Relaxed structures: GeSi5N8

One point defect at a time was put into GeSi5N8: Si vacancy (4-fold site); Ge-on-Si antisite (4-fold site); H interstitial. The perfect cell has 28 atoms. Its lattice was held, and the atoms relaxed.

GeSi5N8 (R-3m), relaxed in PBEsol (GPAW):
{"group": "R-3m", "cell": {"a": 5.542, "c": 13.639}, "sites": [["Ge", "3a", 0, 0, 0], ["N", "6c", 0, 0, 0.2437], ["N", "18h", 0.014, 0.507, 0.7559], ["Si", "6c", 0, 0, 0.3763], ["Si", "9d", 0, 0.5, 0.5]]}

A neutral Si vacancy (4-fold site) in GeSi5N8 (R-3m), 28-atom cell, spin-polarized, relaxed in PBEsol (GPAW):
27
Lattice="-5.5416 0 0 -2.7708 -4.7991 0 0 3.1994 9.0927" pbc="T T T"
Ge -5.542 0 0.079
Si -2.771 -1.6 0.561
N -2.771 -3.256 1.24
N -4.205 -0.772 1.24
N -1.337 -0.772 1.24
N -5.542 -3.199 1.45
Si -5.542 -1.598 2.286
Si -4.158 0.799 2.286
Si -1.384 0.799 2.286
N -5.542 0 3.333
N -6.874 -2.43 3.359
N -4.209 -2.43 3.359
N -2.771 0.061 3.359
Si -2.771 -1.6 3.935
Ge -5.542 -3.199 4.533
Si -5.542 0 5.134
N -2.771 -1.6 5.669
N -5.542 -1.659 5.765
N -4.105 0.83 5.765
N -1.437 0.83 5.765
Si -6.932 -2.396 6.778
Si -4.151 -2.396 6.778
Si -2.771 -0.006 6.778
N -7.128 -0.916 7.806
N -3.955 -0.916 7.806
N -5.542 1.832 7.806
N -2.771 1.6 7.852

A neutral Ge-on-Si antisite (4-fold site) in GeSi5N8 (R-3m), 28-atom cell, relaxed in PBEsol (GPAW):
28
Lattice="-5.5416 0 0 -2.7708 -4.7991 0 0 3.1994 9.0927" pbc="T T T"
Ge 0 0 0.001
Si -2.771 -1.6 0.585
N -2.771 -3.266 1.218
N -4.214 -0.766 1.218
N -1.328 -0.766 1.218
N -5.542 -3.199 1.303
Si -5.542 -1.597 2.289
Si -4.158 0.799 2.289
Si -1.383 0.799 2.289
N -6.872 -2.431 3.339
N -4.211 -2.431 3.339
N -5.542 0 3.327
N -2.771 0.063 3.339
Si -2.771 -1.6 3.964
Ge -2.771 1.6 4.546
Si -5.542 0 5.133
N -2.771 -1.6 5.747
N -5.542 -1.665 5.762
N -4.099 0.833 5.762
N -1.442 0.833 5.762
Si -6.93 -2.398 6.804
Si -4.153 -2.398 6.804
Si -2.771 -0.003 6.804
N -7.033 -0.861 7.844
N -4.05 -0.861 7.844
N -5.542 1.722 7.844
N -2.771 1.6 7.869
Ge -5.542 0 8.511

A neutral H interstitial in GeSi5N8 (R-3m), 28-atom cell, relaxed in PBEsol (GPAW):
29
Lattice="-5.5416 0 0 -2.7708 -4.7991 0 0 3.1994 9.0927" pbc="T T T"
Ge -5.522 -0.013 0.081
Si -2.788 -1.596 0.64
N -2.81 -3.252 1.263
N -5.588 -3.178 1.312
N -4.23 -0.762 1.276
N -1.365 -0.746 1.262
Si -5.577 -1.583 2.34
Si -4.193 0.814 2.342
Si -1.419 0.814 2.325
N -6.912 -2.414 3.384
N -4.241 -2.418 3.381
N -5.573 0.012 3.361
N -2.802 0.076 3.382
Si -2.809 -1.582 4.011
Ge -5.568 -3.185 4.583
Si -5.561 0.003 5.152
N -5.567 -1.657 5.807
N -2.801 -1.583 5.846
N -4.124 0.834 5.81
N -1.444 0.839 5.8
Si -2.709 0.023 6.852
Si -4.173 2.4 6.864
Si -1.397 2.365 6.859
H -4.704 -0.351 7.018
N -7.015 -0.819 7.93
N -4.224 -0.774 7.896
N -2.791 1.6 7.906
N -5.581 1.68 7.93
Si -5.656 0.058 8.645
